Relaxed structures: BeZn3S4

In BeZn3S4, every Zn atom was replaced by Mg or Pb. Each began in the structure of BeZn3S4, and the atoms and the lattice relaxed within its symmetry.

BeMg3S4 (I-42m), relaxed in r2SCAN+rVV10 (VASP):
{"group": "I-42m", "cell": {"a": 5.465, "c": 10.801}, "sites": [["Be", "2b", 0, 0, 0.5], ["Mg", "2a", 0, 0, 0], ["Mg", "4d", 0, 0.5, 0.25], ["S", "8i", 0.2261, 0.2261, 0.6152]]}

BePb3S4 (I-42m), unstable to distortion according to a learned potential, relaxed in HSE06 (our DFT code):
{"group": "I-42m", "cell": {"a": 6.197, "c": 12.004}, "sites": [["Be", "2b", 0, 0, 0.5], ["Pb", "2a", 0, 0, 0], ["Pb", "4d", 0, 0.5, 0.25], ["S", "8i", 0.2011, 0.2011, 0.6029]]}

BePb3S4 (I-42m), unstable to distortion according to a learned potential, relaxed in r2SCAN+rVV10 (VASP):
{"group": "I-42m", "cell": {"a": 6.2, "c": 11.802}, "sites": [["Be", "2b", 0, 0, 0.5], ["Pb", "2a", 0, 0, 0], ["Pb", "4d", 0, 0.5, 0.25], ["S", "8i", 0.2016, 0.2016, 0.6024]]}
